Relaxed structures: NiCu

Films of NiCu with (10-10) faces were cut to different thicknesses. Each has the bulk's composition, and bare surfaces. Indices refer to the conventional cell of the ordered crystal (R-3m). On the cubic axes of the simpler crystal in which Ni and Cu aren't told apart, (10-10) is of the type {211}. The in-plane lattice was held at the bulk's, and all atoms relaxed.

The (10-10) surface of NiCu (R-3m), 3.5 Å film, relaxed in LDA (VASP):
10
Lattice="2.4458 0 0 0 12.0665 0 0 0 15.8191" pbc="T T F"
Cu 1.223 3.964 6.714
Ni 1.223 9.934 6.689
Cu 0 7.91 7.024
Ni 0 1.964 7.201
Cu 1.223 0 7.91
Ni 1.223 6.033 7.91
Ni 0 10.102 8.618
Cu 0 4.156 8.795
Ni 1.223 2.132 9.131
Cu 1.223 8.103 9.105

The (10-10) surface of NiCu (R-3m), 4.2 Å film, relaxed in LDA (VASP):
12
Lattice="2.4458 0 0 0 12.0665 0 0 0 16.5239" pbc="T T F"
Ni 1.223 9.875 6.639
Cu 1.223 3.981 6.755
Cu 0 7.915 7.189
Ni 0 2.016 7.279
Cu 1.223 12.036 7.631
Ni 1.223 5.994 7.933
Ni 0 10.094 8.59
Cu 0 4.053 8.893
Ni 1.223 2.007 9.245
Cu 1.223 8.174 9.335
Cu 0 0.041 9.769
Ni 0 6.213 9.885

The (10-10) surface of NiCu (R-3m), 4.9 Å film, relaxed in LDA (VASP):
14
Lattice="2.4458 0 0 0 12.0665 0 0 0 17.2286" pbc="T T F"
Cu 1.223 3.976 6.54
Ni 1.223 9.948 6.639
Cu 0 7.98 7.248
Ni 0 2.014 7.299
Cu 1.223 12.06 7.781
Ni 1.223 6.022 7.893
Cu 0 4.022 8.614
Ni 0 10.055 8.614
Ni 1.223 2.023 9.335
Cu 1.223 8.051 9.447
Ni 0 6.03 9.93
Cu 0 0.064 9.981
Ni 1.223 10.162 10.589
Cu 1.223 4.068 10.688

The (10-10) surface of NiCu (R-3m), 5.6 Å film, relaxed in LDA (VASP):
16
Lattice="2.4458 0 0 0 12.0665 0 0 0 17.9334" pbc="T T F"
Cu 1.223 3.987 6.602
Ni 1.223 9.933 6.681
Cu 0 7.932 7.117
Ni 0 2.008 7.253
Cu 1.223 12.062 7.826
Ni 1.223 5.995 7.934
Cu 0 4.013 8.691
Ni 0 10.094 8.652
Cu 1.223 8.053 9.243
Ni 1.223 1.973 9.282
Ni 0 6.072 10
Cu 0 0.004 10.107
Ni 1.223 10.058 10.681
Cu 1.223 4.135 10.816
Ni 0 2.133 11.253
Cu 0 8.079 11.332
